Relaxed structures: PdTa2S3Se3

One point defect at a time was put into PdTa2S3Se3: S vacancy (site 3 of 3); Ta vacancy (next to 4 S and 3 Se); Ta vacancy (next to 3 S and 4 Se). The perfect cell has 27 atoms. Its lattice was held, and the atoms relaxed.

PdTa2S3Se3 (Cm), relaxed in r2SCAN+D3(BJ):
{"group": "Cm", "cell": {"a": 12.281, "b": 3.311, "c": 10.089, "beta": 114.92}, "sites": [["Pd", "2a", 0.4965, 0.5, 0.0009], ["S", "2a", 0.1716, 0.5, 0.5444], ["S", "2a", 0.2047, 0, 0.1248], ["S", "2a", 0.2877, 0.5, 0.8724], ["Se", "2a", 0.0022, 0, 0.248], ["Se", "2a", 0.3466, 0, 0.454], ["Se", "2a", 0.495, 0.5, 0.7573], ["Ta", "2a", 0.1779, 0.5, 0.2901], ["Ta", "2a", 0.3177, 0, 0.7082]]}

A neutral S vacancy (site 3 of 3) in PdTa2S3Se3 (Cm), 27-atom cell, relaxed in r2SCAN+D3(BJ):
26
Lattice="6.139 -4.9664 0.1345 6.139 4.9664 0.1345 -4.4497 0 9.055" pbc="T T T"
Pd 6.178 -1.697 0.144
Pd 6.178 1.697 0.144
S 2.001 0 1.193
S 8.159 -1.626 1.37
S 8.159 1.626 1.37
Se 11.199 0 2.319
Se 5.106 -1.642 2.37
Se 5.106 1.642 2.37
Ta 0.907 -1.634 2.656
Ta 0.907 1.634 2.656
Ta 7.069 0 2.89
S 1.97 0 4.202
S 8.155 -1.685 4.345
S 8.155 1.685 4.345
Se 5.613 -3.313 5.123
Se 5.613 3.313 5.123
Se 5.552 0 5.421
Ta 0.923 -3.291 6.507
Ta 0.776 0 6.527
Ta 0.923 3.291 6.507
Se 2.809 -1.617 6.976
Se 8.96 0 6.985
Se 2.809 1.617 6.976
S -0.259 -1.75 8.003
S -0.259 1.75 8.003
Pd 7.801 0 9.068

A neutral S vacancy (site 3 of 3) in PdTa2S3Se3 (Cm), 27-atom cell, relaxed in PBE+D3(BJ):
26
Lattice="6.0051 -4.9339 0.1513 6.0051 4.9339 0.1513 -4.3262 0 8.9818" pbc="T T T"
Pd 6.037 -1.691 0.161
Pd 6.037 1.691 0.161
S 2.016 0 1.168
S 8.038 -1.615 1.362
S 8.038 1.615 1.362
Se 10.909 0 2.349
Se 4.943 -1.632 2.386
Se 4.943 1.632 2.386
Ta 0.902 -1.628 2.625
Ta 0.902 1.628 2.625
Ta 6.924 0 2.878
S 2.013 -3.256 4.193
S 1.962 0 4.184
S 2.013 3.256 4.193
Se 5.464 -3.29 5.101
Se 5.464 3.29 5.101
Se 5.417 0 5.369
Ta 0.921 -3.269 6.486
Ta 0.774 0 6.508
Ta 0.921 3.269 6.486
Se -3.165 0 6.658
Se 2.82 -1.606 6.926
Se 2.82 1.606 6.926
S -0.296 -1.741 7.967
S -0.296 1.741 7.967
Pd 7.659 0 9.051

A neutral Ta vacancy (next to 4 S and 3 Se) in PdTa2S3Se3 (Cm), 27-atom cell, relaxed in r2SCAN+D3(BJ):
26
Lattice="6.139 -4.9664 0.1345 6.139 4.9664 0.1345 -4.4497 0 9.055" pbc="T T T"
Pd 6.092 -1.628 0.216
Pd 6.092 4.939 0.216
S 1.962 -0.085 1.263
S 7.969 1.655 1.342
S 8.101 -1.57 1.397
Se 4.942 -1.561 2.348
Se 4.974 1.655 2.299
Se 4.942 4.872 2.348
Ta 0.845 -1.58 2.657
Ta 6.984 -0.075 2.791
Se 0.689 1.655 4.087
S 8.033 1.655 4.341
S 2.119 -0.049 4.36
S 2.119 3.36 4.36
Se -0.555 -1.534 5.059
Se 5.584 -0.121 5.193
Ta 0.916 -0.071 6.58
Ta 7.055 -1.585 6.715
Ta 6.866 1.655 6.696
Se 2.82 1.655 7.018
Se 2.766 -4.901 7.078
Se 2.766 -1.721 7.078
S -0.353 1.655 7.77
S -0.313 -1.655 8.028
S 5.826 0 8.162
Pd 1.581 1.655 9.135

A neutral Ta vacancy (next to 4 S and 3 Se) in PdTa2S3Se3 (Cm), 27-atom cell, relaxed in PBE+D3(BJ):
26
Lattice="6.0051 -4.9339 0.1513 6.0051 4.9339 0.1513 -4.3262 0 8.9818" pbc="T T T"
Pd 5.955 -1.627 0.233
Pd 5.955 4.916 0.233
S 1.972 -0.048 1.243
S 7.891 1.645 1.327
S 7.978 -1.597 1.394
Se 4.837 1.645 2.319
Se 4.812 -1.595 2.387
Se 10.817 -0.05 2.538
Ta 0.861 -1.585 2.628
Ta 6.866 -0.059 2.779
Se 0.608 1.645 4.047
S 2.106 -0.055 4.324
S 7.906 1.645 4.344
S 2.106 3.344 4.324
Se 5.44 -0.107 5.16
Se 5.44 3.397 5.16
Ta 0.9 -0.065 6.542
Ta 6.905 -1.58 6.694
Ta 6.724 1.645 6.691
Se -3.233 0.063 6.875
Se 2.826 1.645 6.95
Se 2.772 -1.708 7.027
S -0.371 1.645 7.756
S -0.352 -1.635 7.992
S 5.653 -0.01 8.143
Pd 1.59 1.645 9.082

A neutral Ta vacancy (next to 3 S and 4 Se) in PdTa2S3Se3 (Cm), 27-atom cell, relaxed in r2SCAN+D3(BJ):
26
Lattice="6.139 -4.9664 0.1345 6.139 4.9664 0.1345 -4.4497 0 9.055" pbc="T T T"
Pd 6.277 -1.655 0.152
S 2.058 0.01 1.231
S 8.197 1.645 1.366
S 8.224 -1.655 1.502
Se 5.043 -1.655 2.25
Se 5.088 1.696 2.239
Se 5.088 4.925 2.239
Ta 0.925 -1.655 2.66
Ta 0.84 1.618 2.666
Ta 6.979 0.038 2.801
S 1.957 0.032 4.196
S 8.096 1.623 4.33
S 7.498 -1.655 4.596
Se 5.513 -3.344 5.027
Se 5.513 0.033 5.027
Se 5.536 3.311 5.094
Ta 0.754 0.107 6.529
Ta 6.893 1.548 6.663
Se 3.009 -4.383 7.036
Se 3.014 -1.655 7.05
Se 3.009 1.073 7.036
S -0.158 -1.655 7.97
S -0.167 1.641 7.961
S 5.972 0.014 8.095
Pd 1.82 -4.784 9.143
Pd 1.82 1.473 9.143

A neutral Ta vacancy (next to 3 S and 4 Se) in PdTa2S3Se3 (Cm), 27-atom cell, relaxed in PBE+D3(BJ):
26
Lattice="6.0051 -4.9339 0.1513 6.0051 4.9339 0.1513 -4.3262 0 8.9818" pbc="T T T"
Pd 6.125 -1.645 0.164
S 2.086 0.009 1.209
S 8.091 1.636 1.36
S 8.107 -1.645 1.457
Se 4.901 -1.645 2.283
Se 4.937 1.676 2.273
Se 10.942 -0.031 2.424
Ta 0.919 -1.645 2.627
Ta 0.861 1.617 2.637
Ta 6.866 0.028 2.788
S 1.942 0.02 4.188
S 7.947 1.624 4.34
S 7.459 -1.645 4.555
Se 5.376 -3.304 5.02
Se 5.376 0.015 5.02
Se 5.385 3.289 5.077
Ta 0.74 0.096 6.511
Ta 6.745 1.549 6.662
Se 2.993 -4.412 6.96
Se 2.98 -1.645 6.984
Se 2.993 1.123 6.96
S -0.219 -1.645 7.95
S -0.195 1.661 7.931
S 5.81 -0.017 8.082
Pd 1.806 -4.775 9.089
Pd 1.806 1.486 9.089
